Relaxed structures: Pd3Li

In Pd3Li, one Li atom in 8 was replaced by As, In or Pb. All runs used one cell of 32 atoms, in which the atoms and the lattice relaxed.

Pd3Li (Pm-3m), relaxed in MS2 (VASP):
{"group": "Pm-3m", "cell": {"a": 3.819}, "sites": [["Li", "1a", 0, 0, 0], ["Pd", "3c", 0, 0.5, 0.5]]}

As substituting for Li in Pd3Li (Pm-3m), 1 in 8, relaxed in PBE (GPAW):
{"group": "Pm-3m", "cell": {"a": 7.79}, "sites": [["As", "1a", 0, 0, 0], ["Li", "1b", 0.5, 0.5, 0.5], ["Li", "3c", 0, 0.5, 0.5], ["Li", "3d", 0, 0, 0.5], ["Pd", "12i", 0, 0.2508, 0.2508], ["Pd", "12j", 0.2509, 0.2509, 0.5]]}

In substituting for Li in Pd3Li (Pm-3m), 1 in 8, relaxed in PBE (GPAW):
{"group": "Pm-3m", "cell": {"a": 7.816}, "sites": [["In", "1a", 0, 0, 0], ["Li", "1b", 0.5, 0.5, 0.5], ["Li", "3c", 0, 0.5, 0.5], ["Li", "3d", 0, 0, 0.5], ["Pd", "12i", 0, 0.2538, 0.2538], ["Pd", "12j", 0.2518, 0.2518, 0.5]]}

Pb substituting for Li in Pd3Li (Pm-3m), 1 in 8, relaxed in PBE (GPAW):
{"group": "Pm-3m", "cell": {"a": 7.839}, "sites": [["Li", "1b", 0.5, 0.5, 0.5], ["Li", "3c", 0, 0.5, 0.5], ["Li", "3d", 0, 0, 0.5], ["Pb", "1a", 0, 0, 0], ["Pd", "12i", 0, 0.256, 0.256], ["Pd", "12j", 0.2526, 0.2526, 0.5]]}

Pb substituting for Li in Pd3Li (Pm-3m), 1 in 8, relaxed in MS2 (VASP):
{"group": "Pm-3m", "cell": {"a": 7.705}, "sites": [["Li", "1b", 0.5, 0.5, 0.5], ["Li", "3c", 0, 0.5, 0.5], ["Li", "3d", 0, 0, 0.5], ["Pb", "1a", 0, 0, 0], ["Pd", "12i", 0, 0.2558, 0.2558], ["Pd", "12j", 0.2527, 0.2527, 0.5]]}
